Trigonal TiW2Mo4Al from first principles

TiW2Mo4Al was built from TiW2Mo4Al (R-3m; itself made from TiWMo2 by substitution) by rearranging the Al and W atoms into a pattern of space group R-3m.

How was it computed?
r2SCAN: meta-GGA DFT (VASP), gave the structure
PBEsol: plane-wave DFT (Quantum ESPRESSO), relaxed for itself
PET-OMat-S: machine-learned potential, relaxed for itself

Computing times, on virtual CPUs of a shared Intel Xeon server
Method | k-points | One run
r2SCAN (VASP) | 7×7×7 | not given
PBEsol (Quantum ESPRESSO) | 7×7×7 | 10 min on 16 CPUs
rMS-RPBEl (VASP) | 7×7×7 | not given
r2SCAN+rVV10 (VASP) | 7×7×7 | not given
PET-OMat-S | n/a | under 1 s on 1 CPU
One run is the wall time to compute the 16-atom cell from scratch, at fixed geometry with those k-points, plus any analysis of its bands, orbitals and charges, which differs between methods.

The density of states is a broadened average over interpolated bands, and can be 20% or more from the value at the Fermi level itself.

Where are the atoms?
data_TiW2Mo4Al
_symmetry_space_group_name_H-M 'R-3m'
_symmetry_Int_Tables_number 166
_cell_length_a 4.466
_cell_length_b 4.466
_cell_length_c 43.461
_cell_angle_alpha 90
_cell_angle_beta 90
_cell_angle_gamma 120
loop_
_atom_site_label
_atom_site_fract_x
_atom_site_fract_y
_atom_site_fract_z
W1 0 0 0
W2 0 0 0.5
Ti1 0 0 0.2483
Mo1 0 0 0.1865
Mo2 0 0 0.3128
Mo3 0 0 0.0616
Mo4 0 0 0.4376
Al1 0 0 0.1243
W3 0 0 0.376

What does the calculation predict?
Property | Method and value
Formation energy (eV/atom) | r2SCAN gives −0.048, PBEsol gives −0.048, PET-OMat-S gives −0.058
Volume per atom (Å³) | r2SCAN gives 15.64, PBEsol gives 15.28, PET-OMat-S gives 15.75
Bulk modulus (GPa) | PET-OMat-S gives 217
Density of states within 0.4 eV of E_F (states/eV per atom) | r2SCAN gives 0.87, PBEsol gives 0.88

It has no band gap in r2SCAN, and the states at the Fermi level are mainly Mo d.

What is known of its stability?
At 0 K, PET-OMat-S finds no imaginary vibration in a supercell of 64 atoms. In r2SCAN another ordering, of space group R-3m, lies 32 meV/atom lower.